Relaxed structures: BaTiO3

The crystal structure of BaTiO3 was changed from Amm2 to P4mm, Pm-3m or R3m. The composition was held, and the atoms and the lattice relaxed within each structure's symmetry.

BaTiO3 (Amm2), relaxed in r2SCAN+D3(BJ)-ATM:
{"group": "Amm2", "cell": {"a": 3.96, "b": 5.692, "c": 5.719}, "sites": [["Ba", "2a", 0, 0, 0.0041], ["O", "2a", 0, 0, 0.4877], ["O", "4e", 0.5, 0.2439, 0.7346], ["Ti", "2b", 0.5, 0, 0.5188]]}

BaTiO3 (P4mm), relaxed in r2SCAN+D3(BJ)-ATM:
{"group": "P4mm", "cell": {"a": 3.967, "c": 4.082}, "sites": [["Ba", "1b", 0.5, 0.5, 0.5833], ["O", "1a", 0, 0, 0.5488], ["O", "2c", 0, 0.5, 0.0635], ["Ti", "1a", 0, 0, 0.1009]]}

BaTiO3 (Pm-3m), unstable to distortion according to a learned potential, relaxed in r2SCAN+D3(BJ)-ATM:
{"group": "Pm-3m", "cell": {"a": 3.985}, "sites": [["Ba", "1b", 0.5, 0.5, 0.5], ["O", "3d", 0, 0, 0.5], ["Ti", "1a", 0, 0, 0]]}
